Relaxed structures: CaYIrRh3

Shear strain was applied to CaYIrRh3 between [0001] and [1-100]. The strain is the decrease of the right angle between them, in hundredths of a radian. Indices refer to the conventional cell of the ordered crystal (R3m). On the cubic axes of the simpler crystal in which Ir and Rh aren't told apart, [0001] is of the type <111> and [1-100] is of the type <211>. Only the atoms relaxed in the strained cells.

CaYIrRh3 (R3m), relaxed in mBEEF (VASP):
{"group": "R3m", "cell": {"a": 5.314, "c": 12.835}, "sites": [["Ca", "3a", 0, 0, 0], ["Ir", "3a", 0, 0, 0.3757], ["Rh", "9b", 0.0004, 0.5002, 0.8753], ["Y", "3a", 0, 0, 0.7482]]}

CaYIrRh3 (R3m), relaxed in HSEsol (our DFT code):
{"group": "R3m", "cell": {"a": 5.264, "c": 12.764}, "sites": [["Ca", "3a", 0, 0, 0.9997], ["Ir", "3a", 0, 0, 0.6248], ["Rh", "9b", 0.1667, 0.3334, 0.4581], ["Y", "3a", 0, 0, 0.2511]]}

CaYIrRh3 (R3m), relaxed in vdW-DF-cx (SIESTA):
{"group": "R3m", "cell": {"a": 5.295, "c": 12.908}, "sites": [["Ca", "3a", 0, 0, 0.0001], ["Ir", "3a", 0, 0, 0.3753], ["Rh", "9b", 0.0003, 0.5001, 0.8752], ["Y", "3a", 0, 0, 0.7491]]}

CaYIrRh3 (R3m), +1.2% shear strain between [0001] and [1-100], relaxed in r2SCAN (our DFT code):
{"group": "Cm", "cell": {"a": 9.2, "b": 5.314, "c": 5.267, "beta": 124.89}, "sites": [["Ca", "2a", 0.0004, 0, 0.0003], ["Ir", "2a", 0.3753, 0, 0.6247], ["Rh", "2a", 0.3751, 0, 0.1245], ["Rh", "4b", 0.1253, 0.2497, 0.625], ["Y", "2a", 0.2485, 0.5, 0.2504]]}

CaYIrRh3 (R3m), +1.2% shear strain between [0001] and [1-100], relaxed in PBEsol (our DFT code):
{"group": "Cm", "cell": {"a": 9.133, "b": 5.281, "c": 5.23, "beta": 124.85}, "sites": [["Ca", "2a", 0.0004, 0, 0.0003], ["Ir", "2a", 0.3753, 0, 0.6248], ["Rh", "2a", 0.3751, 0, 0.1247], ["Rh", "4b", 0.1252, 0.2498, 0.625], ["Y", "2a", 0.2487, 0.5, 0.2503]]}

CaYIrRh3 (R3m), +1.2% shear strain between [0001] and [1-100], relaxed in mBEEF (VASP):
{"group": "Cm", "cell": {"a": 9.125, "b": 5.314, "c": 5.235, "beta": 124.48}, "sites": [["Ca", "2a", 0.0001, 0, 0.0001], ["Ir", "2a", 0.3757, 0, 0.6242], ["Rh", "2a", 0.3752, 0, 0.1245], ["Rh", "4b", 0.1257, 0.2497, 0.6252], ["Y", "2a", 0.2477, 0.5, 0.2509]]}

CaYIrRh3 (R3m), +1.2% shear strain between [0001] and [1-100], relaxed in HSEsol (our DFT code):
{"group": "Cm", "cell": {"a": 9.071, "b": 5.264, "c": 5.199, "beta": 124.65}, "sites": [["Ca", "2a", 0.0006, 0, 0.0002], ["Ir", "2a", 0.3751, 0, 0.6247], ["Rh", "2a", 0.3752, 0, 0.1247], ["Rh", "4b", 0.1253, 0.25, 0.625], ["Y", "2a", 0.2485, 0.5, 0.2504]]}

CaYIrRh3 (R3m), +1.2% shear strain between [0001] and [1-100], relaxed in vdW-DF-cx (SIESTA):
{"group": "Cm", "cell": {"a": 9.167, "b": 5.295, "c": 5.248, "beta": 124.9}, "sites": [["Ca", "2a", 0.0003, 0, 0.0003], ["Ir", "2a", 0.3753, 0, 0.6248], ["Rh", "2a", 0.3751, 0, 0.1245], ["Rh", "4b", 0.1252, 0.2498, 0.6249], ["Y", "2a", 0.2489, 0.5, 0.2505]]}

CaYIrRh3 (R3m), +2.4% shear strain between [0001] and [1-100], relaxed in r2SCAN (our DFT code):
{"group": "Cm", "cell": {"a": 9.205, "b": 5.314, "c": 5.237, "beta": 124.48}, "sites": [["Ca", "2a", 0.0007, 0, 0.0006], ["Ir", "2a", 0.3753, 0, 0.1258], ["Rh", "2a", 0.3752, 0, 0.6257], ["Rh", "4b", 0.1253, 0.2497, 0.6256], ["Y", "2a", 0.2482, 0.5, 0.2467]]}

CaYIrRh3 (R3m), +2.4% shear strain between [0001] and [1-100], relaxed in PBEsol (our DFT code):
{"group": "Cm", "cell": {"a": 9.147, "b": 5.281, "c": 5.2, "beta": 124.51}, "sites": [["Ca", "2a", 0.0006, 0, 0.0005], ["Ir", "2a", 0.3753, 0, 0.1258], ["Rh", "2a", 0.3752, 0, 0.6256], ["Rh", "4b", 0.1253, 0.2498, 0.6255], ["Y", "2a", 0.2484, 0.5, 0.2471]]}

CaYIrRh3 (R3m), +2.4% shear strain between [0001] and [1-100], relaxed in vdW-DF-cx (SIESTA):
{"group": "Cm", "cell": {"a": 9.172, "b": 5.295, "c": 5.218, "beta": 124.48}, "sites": [["Ca", "2a", 0.0005, 0, 0.0004], ["Ir", "2a", 0.3753, 0, 0.1257], ["Rh", "2a", 0.3752, 0, 0.6257], ["Rh", "4b", 0.1252, 0.2498, 0.6255], ["Y", "2a", 0.2485, 0.5, 0.2472]]}

CaYIrRh3 (R3m), +3.6% shear strain between [0001] and [1-100], relaxed in r2SCAN (our DFT code):
{"group": "Cm", "cell": {"a": 9.206, "b": 5.314, "c": 5.207, "beta": 124.02}, "sites": [["Ca", "2a", 0.0009, 0, 0.0006], ["Ir", "2a", 0.3753, 0, 0.1258], ["Rh", "2a", 0.3752, 0, 0.6257], ["Rh", "4b", 0.1254, 0.2497, 0.6256], ["Y", "2a", 0.2478, 0.5, 0.2467]]}

CaYIrRh3 (R3m), +3.6% shear strain between [0001] and [1-100], relaxed in PBEsol (our DFT code):
{"group": "Cm", "cell": {"a": 9.148, "b": 5.281, "c": 5.171, "beta": 124.05}, "sites": [["Ca", "2a", 0.0008, 0, 0.0005], ["Ir", "2a", 0.3753, 0, 0.1258], ["Rh", "2a", 0.3752, 0, 0.6257], ["Rh", "4b", 0.1253, 0.2498, 0.6255], ["Y", "2a", 0.2481, 0.5, 0.2471]]}

CaYIrRh3 (R3m), +3.6% shear strain between [0001] and [1-100], relaxed in mBEEF (VASP):
{"group": "Cm", "cell": {"a": 9.195, "b": 5.314, "c": 5.175, "beta": 124.18}, "sites": [["Ca", "2a", 0.0001, 0, 0], ["Ir", "2a", 0.3756, 0, 0.6243], ["Rh", "2a", 0.3754, 0, 0.1251], ["Rh", "4b", 0.126, 0.2498, 0.6257], ["Y", "2a", 0.2468, 0.5, 0.2492]]}

CaYIrRh3 (R3m), +3.6% shear strain between [0001] and [1-100], relaxed in HSEsol (our DFT code):
{"group": "Cm", "cell": {"a": 9.12, "b": 5.264, "c": 5.14, "beta": 124.17}, "sites": [["Ca", "2a", 0.0011, 0, 0.001], ["Ir", "2a", 0.375, 0, 0.1255], ["Rh", "2a", 0.3753, 0, 0.6257], ["Rh", "4b", 0.1254, 0.25, 0.6256], ["Y", "2a", 0.2477, 0.5, 0.2466]]}

CaYIrRh3 (R3m), +3.6% shear strain between [0001] and [1-100], relaxed in HSE06 (our DFT code):
{"group": "Cm", "cell": {"a": 9.199, "b": 5.31, "c": 5.183, "beta": 124.18}, "sites": [["Ca", "2a", 0.0012, 0, 0.0011], ["Ir", "2a", 0.375, 0, 0.1256], ["Rh", "2a", 0.3752, 0, 0.6255], ["Rh", "4b", 0.1256, 0.2501, 0.6258], ["Y", "2a", 0.2474, 0.5, 0.2461]]}

CaYIrRh3 (R3m), +3.6% shear strain between [0001] and [1-100], relaxed in vdW-DF-cx (SIESTA):
{"group": "Cm", "cell": {"a": 9.173, "b": 5.295, "c": 5.188, "beta": 124.02}, "sites": [["Ca", "2a", 0.0007, 0, 0.0004], ["Ir", "2a", 0.3753, 0, 0.1257], ["Rh", "2a", 0.3752, 0, 0.6257], ["Rh", "4b", 0.1253, 0.2498, 0.6255], ["Y", "2a", 0.2482, 0.5, 0.2471]]}
